Relaxed structures: FeAs2

In FeAs2, every Fe atom was replaced by Ru or Os. Each began in the structure of FeAs2, and the atoms and the lattice relaxed within its symmetry.

FeAs2 (Pnnm), relaxed in rSCAN (VASP):
{"group": "Pnnm", "cell": {"a": 5.249, "b": 5.959, "c": 2.868}, "sites": [["As", "4g", 0.1788, 0.3626, 0], ["Fe", "2a", 0, 0, 0]]}

RuAs2 (Pnnm), relaxed in rSCAN (VASP):
{"group": "Pnnm", "cell": {"a": 5.436, "b": 6.203, "c": 3.0}, "sites": [["As", "4g", 0.1708, 0.3665, 0], ["Ru", "2a", 0, 0, 0]]}

OsAs2 (Pnnm), relaxed in rSCAN (VASP):
{"group": "Pnnm", "cell": {"a": 5.423, "b": 6.213, "c": 3.042}, "sites": [["As", "4g", 0.171, 0.3663, 0], ["Os", "2a", 0, 0, 0]]}

OsAs2 (Pnnm), held on the lattice of FeAs2, relaxed in PBEsol (VASP):
{"group": "Pnnm", "cell": {"a": 5.251, "b": 5.911, "c": 2.842}, "sites": [["As", "4g", 0.1656, 0.3658, 0], ["Os", "2a", 0, 0, 0]]}

OsAs2 (Pnnm), held on the lattice of FeAs2, relaxed in rSCAN (VASP):
{"group": "Pnnm", "cell": {"a": 5.249, "b": 5.959, "c": 2.868}, "sites": [["As", "4g", 0.1658, 0.3664, 0], ["Os", "2a", 0, 0, 0]]}
